Relaxed structures: GdGa2

Films of GdGa2 with (11-20) faces were cut to different thicknesses. Each has the bulk's composition, and bare surfaces. The in-plane lattice was held at the bulk's, and all atoms relaxed.

The (11-20) surface of GdGa2 (P6/mmm), 4.2 Å film, spin-polarized, relaxed in PBEsol:
6
Lattice="4.0706 0 0 0 7.2532 0 0 0 15.0938" pbc="T T F"
Ga 2.035 2.364 6.397
Ga 2.035 4.889 6.397
Gd 0 0 6.762
Gd 0 3.627 8.332
Ga 2.035 1.263 8.696
Ga 2.035 5.99 8.696

The (11-20) surface of GdGa2 (P6/mmm), 6.3 Å film, spin-polarized, relaxed in PBEsol:
9
Lattice="4.0706 0 0 0 7.2532 0 0 0 17.1877" pbc="T T F"
Ga 2.035 1.243 6.353
Ga 2.035 6.01 6.353
Gd 0 3.627 6.627
Gd 0 0 8.594
Ga 2.035 2.375 8.594
Ga 2.035 4.878 8.594
Gd 0 3.627 10.56
Ga 2.035 1.243 10.835
Ga 2.035 6.01 10.835

The (11-20) surface of GdGa2 (P6/mmm), 8.4 Å film, spin-polarized, relaxed in PBEsol:
12
Lattice="4.0706 0 0 0 7.2532 0 0 0 19.2815" pbc="T T F"
Ga 2.035 1.249 6.311
Ga 2.035 6.004 6.311
Gd 0 3.627 6.542
Gd 0 0 8.616
Ga 2.035 2.392 8.562
Ga 2.035 4.861 8.562
Ga 2.035 1.234 10.719
Gd 0 3.627 10.666
Ga 2.035 6.019 10.719
Gd 0 0 12.74
Ga 2.035 2.377 12.97
Ga 2.035 4.876 12.97
